Relaxed structures: BaAg2Sn2

In BaAg2Sn2, one Ba atom in 5 was replaced by Ca, Rb or La. All runs used one cell of 25 atoms, in which the atoms and the lattice relaxed.

BaAg2Sn2 (I4/mmm), relaxed in HSE06:
{"group": "I4/mmm", "cell": {"a": 4.854, "c": 11.552}, "sites": [["Ag", "4d", 0, 0.5, 0.25], ["Ba", "2a", 0, 0, 0], ["Sn", "4e", 0, 0, 0.3761]]}

BaAg2Sn2 (I4/mmm), relaxed in HSEsol:
{"group": "I4/mmm", "cell": {"a": 4.784, "c": 11.4}, "sites": [["Ag", "4d", 0, 0.5, 0.25], ["Ba", "2a", 0, 0, 0], ["Sn", "4e", 0, 0, 0.3756]]}

Ca substituting for Ba in BaAg2Sn2 (I4/mmm), 1 in 5, relaxed in r2SCAN:
{"group": "I4/m", "cell": {"a": 10.723, "c": 11.565}, "sites": [["Ag", "4d", 0, 0.5, 0.25], ["Ag", "16i", 0.0996, 0.1989, 0.2493], ["Ba", "8h", 0.0997, 0.6991, 0.5], ["Ca", "2a", 0, 0, 0], ["Sn", "4e", 0, 0, 0.3764], ["Sn", "16i", 0.0994, 0.7024, 0.1238]]}

Ca substituting for Ba in BaAg2Sn2 (I4/mmm), 1 in 5, relaxed in PBEsol:
{"group": "I4/m", "cell": {"a": 10.594, "c": 11.418}, "sites": [["Ag", "4d", 0, 0.5, 0.25], ["Ag", "16i", 0.0983, 0.198, 0.2482], ["Ba", "8h", 0.1, 0.6988, 0.5], ["Ca", "2a", 0, 0, 0], ["Sn", "4e", 0, 0, 0.3761], ["Sn", "16i", 0.1009, 0.7008, 0.1248]]}

Ca substituting for Ba in BaAg2Sn2 (I4/mmm), 1 in 5, relaxed in HSE06:
{"group": "I4/m", "cell": {"a": 10.748, "c": 11.587}, "sites": [["Ag", "4d", 0, 0.5, 0.25], ["Ag", "16i", 0.0994, 0.1985, 0.249], ["Ba", "8h", 0.0998, 0.6991, 0.5], ["Ca", "2a", 0, 0, 0], ["Sn", "4e", 0, 0, 0.3775], ["Sn", "16i", 0.0997, 0.7018, 0.1228]]}

Ca substituting for Ba in BaAg2Sn2 (I4/mmm), 1 in 5, relaxed in HSEsol:
{"group": "I4/m", "cell": {"a": 10.592, "c": 11.441}, "sites": [["Ag", "4d", 0, 0.5, 0.25], ["Ag", "16i", 0.0991, 0.1984, 0.2488], ["Ba", "8h", 0.0997, 0.699, 0.5], ["Ca", "2a", 0, 0, 0], ["Sn", "4e", 0, 0, 0.3772], ["Sn", "16i", 0.1001, 0.7015, 0.1233]]}

Rb substituting for Ba in BaAg2Sn2 (I4/mmm), 1 in 5, relaxed in r2SCAN:
{"group": "I4/m", "cell": {"a": 10.865, "c": 11.501}, "sites": [["Ag", "4d", 0, 0.5, 0.25], ["Ag", "16i", 0.1, 0.1998, 0.2509], ["Ba", "8h", 0.1014, 0.7001, 0.5], ["Rb", "2a", 0, 0, 0], ["Sn", "4e", 0, 0, 0.3747], ["Sn", "16i", 0.0996, 0.6989, 0.126]]}

Rb substituting for Ba in BaAg2Sn2 (I4/mmm), 1 in 5, relaxed in PBEsol:
{"group": "I4/m", "cell": {"a": 10.714, "c": 11.388}, "sites": [["Ag", "4d", 0, 0.5, 0.25], ["Ag", "16i", 0.1004, 0.2001, 0.2513], ["Ba", "8h", 0.1012, 0.7001, 0.5], ["Rb", "2a", 0, 0, 0], ["Sn", "4e", 0, 0, 0.3741], ["Sn", "16i", 0.0992, 0.6994, 0.1266]]}

Rb substituting for Ba in BaAg2Sn2 (I4/mmm), 1 in 5, relaxed in HSE06:
{"group": "I4/m", "cell": {"a": 10.898, "c": 11.509}, "sites": [["Ag", "4d", 0, 0.5, 0.25], ["Ag", "16i", 0.1001, 0.1997, 0.2508], ["Ba", "8h", 0.1014, 0.7003, 0.5], ["Rb", "2a", 0, 0, 0], ["Sn", "4e", 0, 0, 0.3757], ["Sn", "16i", 0.0996, 0.6986, 0.1248]]}

Rb substituting for Ba in BaAg2Sn2 (I4/mmm), 1 in 5, relaxed in HSEsol:
{"group": "I4/m", "cell": {"a": 10.727, "c": 11.369}, "sites": [["Ag", "4d", 0, 0.5, 0.25], ["Ag", "16i", 0.1003, 0.1998, 0.251], ["Ba", "8h", 0.1013, 0.7002, 0.5], ["Rb", "2a", 0, 0, 0], ["Sn", "4e", 0, 0, 0.3754], ["Sn", "16i", 0.0994, 0.699, 0.1251]]}

La substituting for Ba in BaAg2Sn2 (I4/mmm), 1 in 5, relaxed in r2SCAN:
{"group": "I4/m", "cell": {"a": 10.724, "c": 11.549}, "sites": [["Ag", "4d", 0, 0.5, 0.25], ["Ag", "16i", 0.1003, 0.2003, 0.2497], ["Ba", "8h", 0.0986, 0.6998, 0.5], ["La", "2a", 0, 0, 0], ["Sn", "4e", 0, 0, 0.3753], ["Sn", "16i", 0.099, 0.704, 0.1237]]}

La substituting for Ba in BaAg2Sn2 (I4/mmm), 1 in 5, relaxed in PBEsol:
{"group": "I4/m", "cell": {"a": 10.584, "c": 11.409}, "sites": [["Ag", "4d", 0, 0.5, 0.25], ["Ag", "16i", 0.1001, 0.2001, 0.2494], ["Ba", "8h", 0.099, 0.6998, 0.5], ["La", "2a", 0, 0, 0], ["Sn", "4e", 0, 0, 0.3747], ["Sn", "16i", 0.0993, 0.7032, 0.1243]]}

La substituting for Ba in BaAg2Sn2 (I4/mmm), 1 in 5, relaxed in HSE06:
{"group": "I4/m", "cell": {"a": 10.732, "c": 11.581}, "sites": [["Ag", "4d", 0, 0.5, 0.25], ["Ag", "16i", 0.1004, 0.2003, 0.2498], ["Ba", "8h", 0.0987, 0.6999, 0.5], ["La", "2a", 0, 0, 0], ["Sn", "4e", 0, 0, 0.3763], ["Sn", "16i", 0.0989, 0.7042, 0.1226]]}

La substituting for Ba in BaAg2Sn2 (I4/mmm), 1 in 5, relaxed in HSEsol:
{"group": "I4/m", "cell": {"a": 10.585, "c": 11.426}, "sites": [["Ag", "4d", 0, 0.5, 0.25], ["Ag", "16i", 0.1004, 0.2004, 0.2497], ["Ba", "8h", 0.0988, 0.7, 0.5], ["La", "2a", 0, 0, 0], ["Sn", "4e", 0, 0, 0.3757], ["Sn", "16i", 0.099, 0.7037, 0.1231]]}
